Rh3Pd3Zn3InGa2 (Cmm2)

This crystal was modelled from RhPdZnGa (P4mm) by replacing 33.3% of the Ga by In in an ordered pattern.

The geometry is from r2SCAN (our DFT code, 500 eV cutoff) under symmetry constraints. Values from the hybrid HSE06 (our DFT code), PBEsol (our DFT code) and the machine-learned potential PET-OMat-S follow a separate relaxation.

Computing times, on virtual CPUs of a shared AMD EPYC server
Method | k-points | One run
r2SCAN (our DFT code) | 7×5×7 | 2.5 min on 1 CPU
PBEsol (our DFT code) | 7×5×7 | 91 s on 1 CPU
r2SCAN+SOC (our DFT code) | 7×5×7 | 2.9 min on 2 CPUs
HSE06 (our DFT code) | 7×5×7 | 83 s on 8 CPUs
HSEsol (our DFT code) | 7×5×7 | 81 s on 8 CPUs
PET-OMat-S | n/a | under 1 s on 1 CPU
One run is the wall time to compute the 12-atom cell from scratch, at fixed geometry with those k-points, plus any analysis of its bands, orbitals and charges, which differs between methods.

HSE06 tends to make a metal's bands too wide and its moments too large, so a GGA is often nearer to measurement. The density of states is a broadened average over interpolated bands, and can be 20% or more from the value at the Fermi level itself.

The crystal is orthorhombic (Cmm2). Its primitive cell in POSCAR format:
Rh3Pd3Zn3InGa2
1.0
-3.0917 -3.0917 0
0 0 -5.9733
6.1861 -3.0945 0
Zn In Ga Rh Pd
3 1 2 3 3
Direct
0.5 0.2513 0
0.8349 0.2534 0.6699
0.1651 0.2534 0.3301
0.5 0.7574 0
0.8343 0.7728 0.6686
0.1657 0.7728 0.3314
0 0.0111 0
0.3288 0.0066 0.6576
0.6712 0.0066 0.3424
0 0.4986 0
0.3264 0.5081 0.6529
0.6736 0.5081 0.3471

Property | r2SCAN | HSE06 | PBEsol | PET-OMat-S
Formation energy (eV/atom) | −0.585 | −0.743 | −0.554 | −0.536
Volume per atom (Å³) | 14.28 | 14.37 | 14.09 | 14.79
Bulk modulus (GPa) | n/a | n/a | 179 | 148
Density of states within 0.4 eV of E_F (states/eV per atom) | 0.33 | 0.26 | 0.34 | n/a

It has no band gap in r2SCAN. It has none in HSE06 or HSEsol either. Local-orbital PBEsol in the program CP2K has no result, as it failed a test of convergence.

At 0 K, r2SCAN finds no imaginary vibration at the zone centre. Its r2SCAN energy of mixing from RhPdZnGa and RhPdZnIn in the P4mm structure is +18 meV/atom.